Cubic TaAu from first principles

TaAu was modelled from Ta (Im-3m) by making a 1 + 1 superlattice of Ta and Au (001) planes.

How was it computed?
Structure relaxed by r2SCAN in our DFT code. Relaxed separately: PBEsol (our DFT code).

Computing times, on virtual CPUs of a shared AMD EPYC server
Method | k-points | One run
r2SCAN (our DFT code) | 11×11×11 | 13 s on 1 CPU
PBEsol (our DFT code) | 11×11×11 | 10 s on 1 CPU
rMS-RPBEl (VASP) | 11×11×11 | not given
SCAN (VASP) | 11×11×11 | not given
HSE06 (our DFT code) | 9×9×9 | 24 s on 2 CPUs
One run is the wall time to compute the 2-atom cell from scratch, at fixed geometry with those k-points, plus any analysis of its bands, orbitals and charges, which differs between methods.

A machine-learned potential finds that this structure, once disturbed, distorts and gains at least 212 meV per atom. The plasma energy is the unscreened one, from the bands' slopes on the Fermi surface, which was sampled on a fine grid of its own, and not on the k-mesh. It is not the plasmon's energy, which is shifted by transitions between bands. Among metals that have been measured, Drude fits to optical data mostly come within 10% of such values for simple and noble metals. They are up to about 40% lower for transition metals and their compounds, and lower still for strongly correlated ones. Spin-orbit coupling can matter with Au and Ta: in tests on metals with 5d elements, it lowered the plasma energy by 5% typically and 17% at most. The product ρλ of resistivity and mean free path follows from the Fermi surface alone, which was sampled on a fine grid of its own, and not on the k-mesh. It assumes one mean free path λ for all electrons, and gives neither ρ nor λ by itself. The smaller it is, the less resistivity a thin film's or wire's surfaces add. As a guide to real films it is rough: among metals that have been measured, fits to resistivity against thickness match it for some, and are larger for most, at times tenfold. Spin-orbit coupling can matter with Au and Ta: in tests on W and Pt, it raised ρλ by 10 to 25%.

Where are the atoms?
Cubic, Pm-3m (No. 221), with a = 3.286 Å
Au 1a (0, 0, 0)
Ta 1b (1/2, 1/2, 1/2)

What is known of its stability?
At 0 K, PBEsol finds it unstable against strain. In r2SCAN it is unstable against its elements.

What does the calculation predict?
Property | Method and value
Formation energy (eV/atom) | r2SCAN gives 0.220, PBEsol gives 0.172
Volume per atom (Å³) | r2SCAN gives 17.73, PBEsol gives 17.41
Drude plasma energy (mean over directions), in eV | r2SCAN gives 3.16, PBEsol gives 3.86
Resistivity times mean free path, ρλ (mean over directions), in 10⁻¹⁶ Ω m² | r2SCAN gives 21.24, PBEsol gives 10.38

It has no band gap in r2SCAN, and the states at the Fermi level are mainly Ta d.